Pt7Ni3 (C2/m)

The starting structure is a calculated one from the Alexandria database (agm003291119).

Method
We optimised the atoms and lattice with plane-wave r2SCAN in VASP, keeping the symmetry. We then ran BEEF-vdW (VASP) on the result. For comparison we relaxed it with PBEsol (VASP).

Computing times, on virtual CPUs of a shared Intel Xeon server
Method | k-points | One run
r2SCAN (VASP) | 9×9×7 | 27 min on 16 CPUs
PBEsol (VASP) | 9×9×7 | 3.9 min on 16 CPUs
BEEF-vdW (VASP) | 9×9×7 | 10 min on 6 CPUs
One run is the wall time to compute the 10-atom cell from scratch, at fixed geometry with those k-points, plus any analysis of its bands, orbitals and charges, which differs between methods.

r2SCAN tends to overstate a metal's moments. BEEF-vdW is a GGA with nonlocal correlation for dispersion forces, fitted with surface chemistry in mind. The density of states is a broadened average over interpolated bands, and can be 20% or more from the value at the Fermi level itself. The spins were started parallel.

Structure
{"space_group": "C2/m (No. 12)", "abc_angstrom": [13.847, 3.859, 5.405], "angles": [90, 101.97, 90], "sites": [["Ni", "2a", 0, 0, 0], ["Ni", "4i", 0.2, 0, 0.6046], ["Pt", "2c", 0, 0, 0.5], ["Pt", "4i", 0.203, 0, 0.1125], ["Pt", "4i", 0.6072, 0, 0.3165], ["Pt", "4i", 0.4037, 0, 0.189]]}

Properties
Method | Formation energy (eV/atom) | Spin moment per atom (μB) | Volume per atom (Å³) | Density of states within 0.4 eV of E_F (states/eV per atom)
r2SCAN | −0.096 | 0.46 | 14.13 | 1.08
PBEsol | −0.062 | 0.30 | 13.75 | 1.49
BEEF-vdW | n/a | 0.37 | n/a | 1.43

It has no band gap in r2SCAN, and the states at the Fermi level are mainly Pt d and Ni d.